Relaxed structures: MgCo6P4

In MgCo6P4, every Mg atom was replaced by Li, Al or Zn. Each began in the structure of MgCo6P4, and the atoms and the lattice relaxed within its symmetry.

LiCo6P4 (P-6m2), relaxed in r2SCAN (VASP):
{"group": "P-6m2", "cell": {"a": 6.468, "c": 3.316}, "sites": [["Co", "3j", 0.5356, 0.0712, 0], ["Co", "3k", 0.2006, 0.4012, 0.5], ["Li", "1a", 0, 0, 0], ["P", "1c", "1/3", "2/3", 0], ["P", "3k", 0.3651, 0.1825, 0.5]]}

LiCo6P4 (P-6m2), relaxed in PBEsol (VASP):
{"group": "P-6m2", "cell": {"a": 6.461, "c": 3.294}, "sites": [["Co", "3j", 0.5359, 0.0718, 0], ["Co", "3k", 0.2003, 0.4006, 0.5], ["Li", "1a", 0, 0, 0], ["P", "1c", "1/3", "2/3", 0], ["P", "3k", 0.3676, 0.1838, 0.5]]}

AlCo6P4 (P-6m2), relaxed in PBEsol (VASP):
{"group": "P-6m2", "cell": {"a": 6.542, "c": 3.233}, "sites": [["Al", "1a", 0, 0, 0], ["Co", "3j", 0.5336, 0.0673, 0], ["Co", "3k", 0.1922, 0.3844, 0.5], ["P", "1c", "1/3", "2/3", 0], ["P", "3k", 0.3761, 0.188, 0.5]]}

ZnCo6P4 (P-6m2), relaxed in PBEsol (VASP):
{"group": "P-6m2", "cell": {"a": 6.541, "c": 3.232}, "sites": [["Co", "3j", 0.5342, 0.0684, 0], ["Co", "3k", 0.194, 0.3879, 0.5], ["P", "1c", "1/3", "2/3", 0], ["P", "3k", 0.3759, 0.188, 0.5], ["Zn", "1a", 0, 0, 0]]}

ZnCo6P4 (P-6m2), held on the lattice of MgCo6P4, relaxed in r2SCAN (VASP):
{"group": "P-6m2", "cell": {"a": 6.501, "c": 3.337}, "sites": [["Co", "3j", 0.534, 0.0681, 0], ["Co", "3k", 0.1962, 0.3923, 0.5], ["P", "1c", "1/3", "2/3", 0], ["P", "3k", 0.3729, 0.1865, 0.5], ["Zn", "1a", 0, 0, 0]]}

ZnCo6P4 (P-6m2), held on the lattice of MgCo6P4, relaxed in PBEsol (VASP):
{"group": "P-6m2", "cell": {"a": 6.488, "c": 3.323}, "sites": [["Co", "3j", 0.5342, 0.0684, 0], ["Co", "3k", 0.1958, 0.3916, 0.5], ["P", "1c", "1/3", "2/3", 0], ["P", "3k", 0.3759, 0.1879, 0.5], ["Zn", "1a", 0, 0, 0]]}
